Relaxed structures: Sc2GeTe

One point defect at a time was put into Sc2GeTe: Sc vacancy; Sc-on-Ge antisite; O interstitial. The perfect cell has 28 atoms. Its lattice was held, and the atoms relaxed.

Sc2GeTe (R-3m), relaxed in r2SCAN+rVV10:
{"group": "R-3m", "cell": {"a": 3.997, "c": 20.049}, "sites": [["Ge", "3a", 0, 0, 0], ["Sc", "6c", 0, 0, 0.261], ["Te", "3b", 0, 0, 0.5]]}

A neutral Sc vacancy in Sc2GeTe (R-3m), 28-atom cell, relaxed in r2SCAN:
{"group": "R3", "cell": {"a": 10.616, "c": 20.134}, "sites": [["Ge", "3a", 0, 0, 0.9998], ["Ge", "9b", 0.0508, 0.8115, 0.6666], ["Ge", "9b", 0.1482, 0.4362, 0.9984], ["Sc", "3a", 0, 0, 0.7388], ["Sc", "9b", 0.0457, 0.8066, 0.4075], ["Sc", "9b", 0.0481, 0.8072, 0.9267], ["Sc", "9b", 0.1441, 0.4262, 0.2601], ["Sc", "9b", 0.1449, 0.4304, 0.7415], ["Te", "3a", 0, 0, 0.5002], ["Te", "9b", 0.0469, 0.8099, 0.166], ["Te", "9b", 0.1422, 0.4287, 0.5002]]}

A neutral Sc vacancy in Sc2GeTe (R-3m), 28-atom cell, relaxed in PBEsol:
{"group": "R3", "cell": {"a": 10.47, "c": 19.847}, "sites": [["Ge", "3a", 0, 0, 0.9994], ["Ge", "9b", 0.0518, 0.8125, 0.6667], ["Ge", "9b", 0.1567, 0.4472, 0.9967], ["Sc", "3a", 0, 0, 0.7401], ["Sc", "9b", 0.0458, 0.8043, 0.4099], ["Sc", "9b", 0.0472, 0.8066, 0.9261], ["Sc", "9b", 0.1405, 0.4297, 0.7408], ["Sc", "9b", 0.145, 0.4256, 0.2591], ["Te", "3a", 0, 0, 0.5004], ["Te", "9b", 0.0442, 0.8127, 0.1667], ["Te", "9b", 0.1417, 0.4287, 0.5006]]}

A neutral Sc vacancy in Sc2GeTe (R-3m), 28-atom cell, relaxed in r2SCAN+rVV10:
{"group": "R3", "cell": {"a": 10.576, "c": 20.049}, "sites": [["Ge", "3a", 0, 0, 0.0004], ["Ge", "9b", 0.0447, 0.2279, 0.6686], ["Ge", "9b", 0.1451, 0.7179, 0], ["Sc", "3a", 0, 0, 0.261], ["Sc", "9b", 0.0469, 0.2364, 0.9254], ["Sc", "9b", 0.0517, 0.2407, 0.4067], ["Sc", "9b", 0.1393, 0.7122, 0.2586], ["Sc", "9b", 0.1405, 0.7147, 0.7401], ["Te", "3a", 0, 0, 0.4998], ["Te", "9b", 0.0469, 0.2381, 0.1664], ["Te", "9b", 0.1441, 0.7129, 0.5004]]}

A neutral Sc-on-Ge antisite in Sc2GeTe (R-3m), 28-atom cell, relaxed in r2SCAN:
28
Lattice="-2.0062 5.7915 -6.7114 4.0125 4.6332 6.7114 6.0187 -1.1583 -6.7114" pbc="T T T"
Sc 4.048 4.667 -8.158
Ge 4.001 2.415 -6.673
Ge 2.046 5.801 -6.737
Ge 6.137 5.887 -6.714
Sc 7.094 9.069 -6.259
Sc 6.082 3.533 -5.26
Sc 4.074 6.936 -5.306
Sc 0.17 6.998 -5.268
Sc 2.004 3.546 -5.224
Sc 8.224 6.578 -5.092
Sc 3.485 0.432 -4.965
Te 5.892 1.038 -3.587
Te 6.102 8.201 -3.488
Te 4.069 4.649 -3.356
Te 0 4.708 -3.384
Te 2.105 8.095 -3.382
Te 8.109 4.494 -3.235
Te 1.774 1.258 -3.074
Sc 7.813 1.999 -1.851
Sc 4.074 2.326 -1.459
Sc 2.093 5.797 -1.458
Sc 6.105 5.814 -1.481
Sc -0.06 2.578 -1.424
Sc 4.025 9.251 -1.383
Ge 6.218 3.459 -0.051
Ge 2.051 3.486 -0.004
Ge 4.118 6.918 -0.019
Sc 4.068 4.585 1.395

A neutral Sc-on-Ge antisite in Sc2GeTe (R-3m), 28-atom cell, relaxed in PBEsol:
28
Lattice="-1.9787 5.7121 -6.6156 3.9574 4.5697 6.6156 5.9362 -1.1424 -6.6156" pbc="T T T"
Sc 4 4.608 -8.045
Ge 3.927 2.386 -6.557
Ge 2.022 5.721 -6.63
Ge 6.058 5.799 -6.607
Sc 7.051 8.972 -6.203
Sc 6.002 3.478 -5.158
Sc 4.023 6.844 -5.207
Sc 0.175 6.918 -5.172
Sc 1.961 3.496 -5.111
Sc 8.101 6.485 -4.997
Sc 3.406 0.4 -4.888
Te 5.79 1.006 -3.555
Te 6.028 8.095 -3.442
Te 4.013 4.586 -3.308
Te -0.013 4.663 -3.338
Te 2.086 7.993 -3.326
Te 8.012 4.412 -3.174
Te 1.724 1.257 -3.02
Sc 7.688 1.947 -1.831
Sc 4.029 2.286 -1.468
Sc 2.062 5.721 -1.459
Sc 6.022 5.733 -1.484
Sc -0.089 2.566 -1.408
Sc 4.02 9.118 -1.407
Ge 6.134 3.401 -0.065
Ge 2.02 3.435 -0.014
Ge 4.059 6.829 -0.022
Sc 4.018 4.518 1.381

A neutral Sc-on-Ge antisite in Sc2GeTe (R-3m), 28-atom cell, relaxed in r2SCAN+rVV10:
28
Lattice="-1.9986 5.7695 -6.6829 3.9972 4.6156 6.6829 5.9958 -1.1539 -6.6829" pbc="T T T"
Sc 4.034 4.651 -8.126
Ge 2.038 5.777 -6.708
Ge 6.115 5.863 -6.684
Ge 3.984 2.406 -6.642
Sc 7.074 9.042 -6.239
Sc 4.059 6.91 -5.28
Sc 1.995 3.531 -5.194
Sc 6.061 3.518 -5.231
Sc 0.165 6.969 -5.243
Sc 8.192 6.559 -5.068
Sc 3.471 0.426 -4.943
Te 5.868 1.032 -3.572
Te 6.078 8.171 -3.472
Te 0 4.692 -3.367
Te 2.099 8.063 -3.37
Te 4.054 4.631 -3.342
Te 8.08 4.476 -3.222
Te 1.764 1.257 -3.063
Sc 7.788 1.99 -1.843
Sc 4.06 2.314 -1.46
Sc 2.085 5.774 -1.457
Sc 6.082 5.794 -1.482
Sc -0.064 2.564 -1.417
Sc 4.005 9.22 -1.38
Ge 6.192 3.446 -0.054
Ge 2.043 3.471 -0.005
Ge 4.102 6.893 -0.02
Sc 4.054 4.568 1.392

A neutral O interstitial in Sc2GeTe (R-3m), 28-atom cell, relaxed in r2SCAN:
{"group": "R3", "cell": {"a": 10.616, "c": 20.134}, "sites": [["Ge", "3a", 0, 0, 0.9764], ["Ge", "9b", 0.0465, 0.808, 0.6711], ["Ge", "9b", 0.1431, 0.4256, 0.0037], ["O", "3a", 0, 0, 0.0713], ["Sc", "3a", 0, 0, 0.2658], ["Sc", "3a", 0, 0, 0.7438], ["Sc", "9b", 0.0486, 0.7947, 0.9262], ["Sc", "9b", 0.0492, 0.8115, 0.4094], ["Sc", "9b", 0.1419, 0.4309, 0.266], ["Sc", "9b", 0.1598, 0.4474, 0.7381], ["Te", "3a", 0, 0, 0.5041], ["Te", "9b", 0.0577, 0.8133, 0.1715], ["Te", "9b", 0.1362, 0.4271, 0.5014]]}

A neutral O interstitial in Sc2GeTe (R-3m), 28-atom cell, relaxed in PBEsol:
{"group": "R3", "cell": {"a": 10.47, "c": 19.847}, "sites": [["Ge", "3a", 0, 0, 0.976], ["Ge", "9b", 0.0457, 0.808, 0.6711], ["Ge", "9b", 0.1426, 0.4254, 0.0036], ["O", "3a", 0, 0, 0.0726], ["Sc", "3a", 0, 0, 0.2649], ["Sc", "3a", 0, 0, 0.745], ["Sc", "9b", 0.0482, 0.7944, 0.9252], ["Sc", "9b", 0.0487, 0.8113, 0.4104], ["Sc", "9b", 0.1422, 0.4317, 0.2651], ["Sc", "9b", 0.16, 0.4464, 0.7386], ["Te", "3a", 0, 0, 0.504], ["Te", "9b", 0.0589, 0.8145, 0.1713], ["Te", "9b", 0.1355, 0.4268, 0.5015]]}

A neutral O interstitial in Sc2GeTe (R-3m), 28-atom cell, relaxed in r2SCAN+rVV10:
{"group": "R3", "cell": {"a": 10.576, "c": 20.049}, "sites": [["Ge", "3a", 0, 0, 0.0234], ["Ge", "9b", 0.0508, 0.2411, 0.6631], ["Ge", "9b", 0.1413, 0.7131, 0.9956], ["O", "3a", 0, 0, 0.9283], ["Sc", "3a", 0, 0, 0.2561], ["Sc", "3a", 0, 0, 0.7345], ["Sc", "9b", 0.0444, 0.2357, 0.4009], ["Sc", "9b", 0.046, 0.2198, 0.9284], ["Sc", "9b", 0.1282, 0.7152, 0.7407], ["Sc", "9b", 0.1448, 0.7158, 0.2571], ["Te", "3a", 0, 0, 0.496], ["Te", "9b", 0.0424, 0.2396, 0.1653], ["Te", "9b", 0.1467, 0.7244, 0.4953]]}
